Relaxed structures: YSc

Films of YSc with (11-20) faces were cut to different thicknesses. Each has the bulk's composition, and bare surfaces. The in-plane lattice was held at the bulk's, and all atoms relaxed.

The (11-20) surface of YSc (P-6m2), 3.4 Å film, relaxed in PBEsol (Quantum ESPRESSO):
4
Lattice="5.3163 0 0 0 5.97 0 0 0 14.7231" pbc="T T F"
Y 2.658 0.498 6.358
Sc 0 3.482 6.56
Sc 0 0.497 8.163
Y 2.658 3.483 8.365

The (11-20) surface of YSc (P-6m2), 6.9 Å film, relaxed in PBEsol (Quantum ESPRESSO):
8
Lattice="5.3163 0 0 0 5.97 0 0 0 18.1694" pbc="T T F"
Y 2.658 0.842 6.443
Sc 0 3.128 6.69
Sc 0 0.074 8.311
Y 2.658 3.916 8.307
Y 2.658 0.931 9.862
Sc 0 3.059 9.859
Sc 0 0.143 11.479
Y 2.658 3.827 11.727

The (11-20) surface of YSc (P-6m2), 10.3 Å film, relaxed in PBEsol (Quantum ESPRESSO):
12
Lattice="5.3163 0 0 0 5.97 0 0 0 21.6156" pbc="T T F"
Y 2.658 0.851 6.433
Sc 0 3.08 6.731
Y 2.658 3.929 8.246
Sc 0 0.04 8.31
Y 2.658 0.996 9.895
Sc 0 3.044 9.933
Sc 0 0.059 11.682
Y 2.658 3.981 11.72
Sc 0 3.025 13.306
Y 2.658 0.944 13.37
Sc 0 0.095 14.885
Y 2.658 3.836 15.182

The (11-20) surface of YSc (P-6m2), 13.8 Å film, relaxed in PBEsol (Quantum ESPRESSO):
16
Lattice="5.3163 0 0 0 5.97 0 0 0 25.0619" pbc="T T F"
Y 2.658 0.834 6.431
Sc 0 3.069 6.734
Y 2.658 3.924 8.249
Sc 0 0.032 8.314
Y 2.658 0.993 9.883
Sc 0 3.031 9.95
Sc 0 0.033 11.668
Y 2.658 4.004 11.674
Y 2.658 1.019 13.388
Sc 0 3.018 13.394
Sc 0 0.046 15.112
Y 2.658 3.978 15.179
Sc 0 3.017 16.748
Y 2.658 0.939 16.813
Sc 0 0.084 18.328
Y 2.658 3.819 18.631
